Relaxed structures: Mg3Hf2O7

Biaxial strain was applied to Mg3Hf2O7 in the (001) plane. Positive strain is tensile. Indices refer to the conventional cell of the ordered crystal (Cmc21). The atoms and the rest of the lattice relaxed, so that the only stress is the imposed one.

Mg3Hf2O7 (Cmc21), +1.5% biaxial strain in the (001) plane, relaxed in r2SCAN (VASP):
{"group": "Cmc2_1", "cell": {"a": 18.768, "b": 5.404, "c": 5.391}, "sites": [["Hf", "8b", 0.1058, 0.2477, 0.7555], ["Mg", "4a", 0, 0.2674, 0.2272], ["Mg", "8b", 0.2008, 0.2309, 0.3041], ["O", "4a", 0, 0.3713, 0.8417], ["O", "8b", 0.0785, 0.0908, 0.4146], ["O", "8b", 0.1357, 0.4291, 0.0714], ["O", "8b", 0.2073, 0.1239, 0.68]]}

Mg3Hf2O7 (Cmc21), +1.5% biaxial strain in the (001) plane, relaxed in PBEsol (VASP):
{"group": "Cmc2_1", "cell": {"a": 18.757, "b": 5.405, "c": 5.391}, "sites": [["Hf", "8b", 0.106, 0.2458, 0.756], ["Mg", "4a", 0, 0.2699, 0.227], ["Mg", "8b", 0.2002, 0.2345, 0.3061], ["O", "4a", 0, 0.3677, 0.8405], ["O", "8b", 0.0789, 0.0925, 0.4134], ["O", "8b", 0.1356, 0.4326, 0.0688], ["O", "8b", 0.2073, 0.1222, 0.682]]}

Mg3Hf2O7 (Cmc21), +3% biaxial strain in the (001) plane, relaxed in r2SCAN (VASP):
{"group": "Cmc2_1", "cell": {"a": 19.046, "b": 5.484, "c": 5.337}, "sites": [["Hf", "8b", 0.1043, 0.2546, 0.7539], ["Mg", "4a", 0, 0.256, 0.2255], ["Mg", "8b", 0.202, 0.2155, 0.2925], ["O", "4a", 0, 0.3778, 0.8363], ["O", "8b", 0.0771, 0.0791, 0.4225], ["O", "8b", 0.133, 0.4173, 0.0845], ["O", "8b", 0.2064, 0.1366, 0.6756]]}

Mg3Hf2O7 (Cmc21), +3% biaxial strain in the (001) plane, relaxed in PBEsol (VASP):
{"group": "Cmc2_1", "cell": {"a": 19.034, "b": 5.485, "c": 5.338}, "sites": [["Hf", "8b", 0.1042, 0.2543, 0.7539], ["Mg", "4a", 0, 0.2565, 0.2245], ["Mg", "8b", 0.2014, 0.2161, 0.2934], ["O", "4a", 0, 0.376, 0.8339], ["O", "8b", 0.0774, 0.079, 0.4222], ["O", "8b", 0.1324, 0.4183, 0.0841], ["O", "8b", 0.2064, 0.1374, 0.6773]]}

Mg3Hf2O7 (Cmc21), +4.5% biaxial strain in the (001) plane, relaxed in r2SCAN (VASP):
{"group": "Cmc2_1", "cell": {"a": 19.323, "b": 5.564, "c": 5.223}, "sites": [["Hf", "8b", 0.1013, 0.2707, 0.75], ["Mg", "4a", 0, 0.1936, 0.2], ["Mg", "8b", 0.205, 0.1957, 0.2736], ["O", "4a", 0, 0.3888, 0.8276], ["O", "8b", 0.0714, 0.0472, 0.4545], ["O", "8b", 0.1314, 0.3982, 0.1038], ["O", "8b", 0.2047, 0.1516, 0.6643]]}

Mg3Hf2O7 (Cmc21), +4.5% biaxial strain in the (001) plane, relaxed in PBEsol (VASP):
{"group": "Cmc2_1", "cell": {"a": 19.312, "b": 5.565, "c": 5.223}, "sites": [["Hf", "8b", 0.1011, 0.2704, 0.7496], ["Mg", "4a", 0, 0.1998, 0.2024], ["Mg", "8b", 0.2043, 0.1956, 0.274], ["O", "4a", 0, 0.3908, 0.8234], ["O", "8b", 0.0717, 0.0463, 0.454], ["O", "8b", 0.1306, 0.3981, 0.1036], ["O", "8b", 0.2045, 0.1533, 0.666]]}

Mg3Hf2O7 (Cmc21), +4.5% biaxial strain in the (001) plane, other dimensions held, relaxed in r2SCAN (VASP):
{"group": "Cmc2_1", "cell": {"a": 19.323, "b": 5.564, "c": 5.437}, "sites": [["Hf", "8b", 0.1042, 0.2545, 0.7544], ["Mg", "4a", 0, 0.2572, 0.2319], ["Mg", "8b", 0.2014, 0.214, 0.2904], ["O", "4a", 0, 0.3748, 0.831], ["O", "8b", 0.078, 0.0782, 0.4245], ["O", "8b", 0.1319, 0.4186, 0.0822], ["O", "8b", 0.2059, 0.139, 0.6771]]}

Mg3Hf2O7 (Cmc21), +4.5% biaxial strain in the (001) plane, other dimensions held, relaxed in PBEsol (VASP):
{"group": "Cmc2_1", "cell": {"a": 19.312, "b": 5.565, "c": 5.439}, "sites": [["Hf", "8b", 0.104, 0.2549, 0.7542], ["Mg", "4a", 0, 0.2562, 0.23], ["Mg", "8b", 0.2008, 0.2135, 0.2908], ["O", "4a", 0, 0.3737, 0.8277], ["O", "8b", 0.0782, 0.0767, 0.4252], ["O", "8b", 0.1309, 0.4185, 0.0826], ["O", "8b", 0.2057, 0.1408, 0.6783]]}
